Relaxed structures: W2SSeTe2

In W2SSeTe2, one Te atom in 8 (site 2 of 2) was replaced by As or Bi. All runs used one cell of 24 atoms, in which the atoms and the lattice relaxed.

As substituting for Te (site 2 of 2) in W2SSeTe2 (P3m1), 1 in 8, relaxed in r2SCAN+rVV10 (VASP):
{"group": "P3m1", "cell": {"a": 6.72, "c": 13.569}, "sites": [["As", "1a", 0, 0, 0.8813], ["S", "1b", "1/3", "2/3", 0.3656], ["S", "3d", 0.3337, 0.1669, 0.3656], ["Se", "1b", "1/3", "2/3", 0.1335], ["Se", "3d", 0.3328, 0.1664, 0.1332], ["Te", "1a", 0, 0, 0.6022], ["Te", "3d", 0.5008, 0.0016, 0.6135], ["Te", "3d", 0.501, 0.002, 0.886], ["W", "1a", 0, 0, 0.256], ["W", "1b", "1/3", "2/3", 0.7496], ["W", "3d", 0.3126, 0.1563, 0.7498], ["W", "3d", 0.5001, 0.0002, 0.2558]]}

As substituting for Te (site 2 of 2) in W2SSeTe2 (P3m1), 1 in 8, relaxed in rev-vdW-DF2 (VASP):
{"group": "P3m1", "cell": {"a": 6.671, "c": 13.505}, "sites": [["As", "1a", 0, 0, 0.8807], ["S", "1b", "1/3", "2/3", 0.3681], ["S", "3d", 0.3336, 0.1668, 0.3681], ["Se", "1b", "1/3", "2/3", 0.1317], ["Se", "3d", 0.3326, 0.1663, 0.1313], ["Te", "1a", 0, 0, 0.6037], ["Te", "3d", 0.5004, 0.0008, 0.6076], ["Te", "3d", 0.5005, 0.001, 0.8906], ["W", "1a", 0, 0, 0.2566], ["W", "1b", "1/3", "2/3", 0.7491], ["W", "3d", 0.3243, 0.1622, 0.7494], ["W", "3d", 0.5001, 0.0003, 0.2564]]}

Bi substituting for Te (site 2 of 2) in W2SSeTe2 (P3m1), 1 in 8, relaxed in r2SCAN+rVV10 (VASP):
{"group": "P3m1", "cell": {"a": 6.714, "c": 13.724}, "sites": [["Bi", "1a", 0, 0, 0.9008], ["S", "1b", "1/3", "2/3", 0.3662], ["S", "3d", 0.3332, 0.1666, 0.3661], ["Se", "1b", "1/3", "2/3", 0.1362], ["Se", "3d", 0.334, 0.167, 0.1363], ["Te", "1a", 0, 0, 0.6067], ["Te", "3d", 0.5001, 0.0002, 0.8828], ["Te", "3d", 0.5007, 0.0015, 0.608], ["W", "1a", 0, 0, 0.2573], ["W", "1b", "1/3", "2/3", 0.7459], ["W", "3d", 0.0001, 0.5001, 0.2576], ["W", "3d", 0.329, 0.1645, 0.7447]]}

Bi substituting for Te (site 2 of 2) in W2SSeTe2 (P3m1), 1 in 8, relaxed in rev-vdW-DF2 (VASP):
{"group": "P3m1", "cell": {"a": 6.71, "c": 13.61}, "sites": [["Bi", "1a", 0, 0, 0.9035], ["S", "1b", "1/3", "2/3", 0.3683], ["S", "3d", 0.3331, 0.1666, 0.3681], ["Se", "1b", "1/3", "2/3", 0.1341], ["Se", "3d", 0.3341, 0.1671, 0.1342], ["Te", "1a", 0, 0, 0.6038], ["Te", "3d", 0.5002, 0.0004, 0.8853], ["Te", "3d", 0.5007, 0.0014, 0.6055], ["W", "1a", 0, 0, 0.2575], ["W", "1b", "1/3", "2/3", 0.7458], ["W", "3d", 0.0001, 0.5001, 0.2579], ["W", "3d", 0.3284, 0.1642, 0.7447]]}
